Computed properties of InGa3P2Bi2 (Pm)

This crystal was modelled from InGa3P2Sb2 (Pm; itself made from GaP by substitution) by replacing Sb by Bi.

r2SCAN: meta-GGA DFT (our DFT code), gave the structure
PBEsol: plane-wave DFT (our DFT code), relaxed for itself
PET-OMat-S: machine-learned potential, relaxed for itself

Computing times, on virtual CPUs of a shared AMD EPYC server
Method | k-points | One run
r2SCAN (our DFT code) | 5×9×5 | 2.5 min on 1 CPU
PBEsol (our DFT code) | 5×9×5 | 87 s on 1 CPU
LAK (VASP) | 5×9×5 | not given
HSE03 (VASP) | 3×5×3 | not given
HSE06 (our DFT code) | 5×9×5 | 92 s on 8 CPUs
PET-OMat-S | n/a | under 1 s on 1 CPU
One run is the wall time to compute the 8-atom cell from scratch, at fixed geometry with those k-points, plus any analysis of its bands, orbitals and charges, which differs between methods.

The formation energy's elemental references include orthorhombic P. The density of states is a broadened average over interpolated bands, and can be 20% or more from the value at the Fermi level itself.

The crystal is monoclinic (Pm). Its primitive cell in POSCAR format:
InGa3P2Bi2
1.0
6.884 0 -0.0029
0 4.1698 0
-0.0473 0 7.4865
P Ga In Bi
2 3 1 2
Direct
0.1225 0 0.801
0.6214 0.5 0.6838
0.4779 0 0.808
0.9761 0.5 0.6862
0.5288 0.5 0.3766
0.0248 0 0.126
0.1387 0.5 0.3581
0.6137 0 0.1603

Property | r2SCAN | PBEsol | PET-OMat-S
Formation energy (eV/atom) | −0.118 | −0.032 | −0.048
Volume per atom (Å³) | 26.86 | 26.45 | 27.93
Bulk modulus (GPa) | n/a | n/a | 44
Density of states at E_F (states/eV per atom) | 0.11 | 0.17 | n/a
Highest phonon at Γ (cm⁻¹) | 321 | 319 | 305

It has no band gap in r2SCAN. It has none in HSE06 either.

At 0 K, r2SCAN finds no imaginary vibration at the zone centre, though PBEsol finds a vibration that is very soft or unstable.